CaAg2Sn3 (P6/mmm)

This crystal was derived from BaAg2Sn3 (P6/mmm) by replacing Ba by Ca.

The geometry is from PBEsol (our DFT code, 420 eV cutoff) under symmetry constraints. Values from the hybrid HSE06 (our DFT code), the machine-learned potential MACE-MPA-0 and MS-PBEl (VASP) follow a separate relaxation.

Computing times, on virtual CPUs of a shared AMD EPYC server
Method | k-points | One run
PBEsol (our DFT code) | 7×7×8 | 26 s on 1 CPU
MS-PBEl (VASP) | 7×7×8 | not given
r2SCAN (VASP) | 7×7×8 | not given
HSEsol (our DFT code) | 6×6×7 | 28 s on 6 CPUs
HSE06 (our DFT code) | 6×6×7 | 30 s on 6 CPUs
RPA@r2SCAN (VASP) | n/a | not given
MACE-MPA-0 | n/a | under 1 s on 1 CPU
One run is the wall time to compute the 6-atom cell from scratch, at fixed geometry with those k-points, plus any analysis of its bands, orbitals and charges, which differs between methods. The RPA's time for a cell covers about twenty starts of its program, on the primitive cell and several k-meshes, which count as one run.

A machine-learned potential finds that this structure, once disturbed, distorts and gains at least 52 meV per atom. HSE06 tends to make a metal's bands too wide and its moments too large, so a GGA is often nearer to measurement. MS-PBEl is a meta-GGA “made simple”, meant for molecules on metals. The density of states is a broadened average over interpolated bands, and can be 20% or more from the value at the Fermi level itself.

The crystal is hexagonal (P6/mmm). Its primitive cell in extended XYZ format, in Å:
6
Lattice="6.2466 0 0 -3.1233 5.4097 0 0 0 4.4707" pbc="T T T"
Ag 0 3.606 0
Ag 3.123 1.803 0
Sn 3.123 0 2.235
Sn 1.562 2.705 2.235
Sn -1.562 2.705 2.235
Ca 0 0 0

At 0 K, PBEsol finds it unstable, with imaginary vibration at the zone centre (down to 35i cm⁻¹). The RPA's numerical error is about 5 meV per atom in a crystal with a clear gap and 15 in one without, or at times three times that, so it doesn't resolve smaller differences. In RPA@r2SCAN (VASP), at the PBEsol geometry and so with some strain energy, this crystal's formation energy from the elements is −0.081 eV/atom.

Property | PBEsol | HSE06 | MACE-MPA-0 | MS-PBEl
Formation energy (eV/atom) | −0.167 | −0.140 | −0.146 | −0.200
Volume per atom (Å³) | 25.18 | 25.84 | 26.47 | 25.80
Bulk modulus (GPa) | 57 | 54 | 44 | n/a
Density of states at E_F (states/eV per atom) | 0.40 | 0.26 | n/a | 0.40
Shear modulus (GPa) | 8 | 10 | 8 | n/a
Debye temperature from elasticity (K) | 126 | 142 | 128 | n/a
Highest phonon at Γ (cm⁻¹) | 175 | 181 | 143 | n/a

It has no band gap in PBEsol. It has none in HSEsol or HSE06 either. Local-orbital BLYP in the program SIESTA disagrees on the volume per atom, giving 28.87 Å³.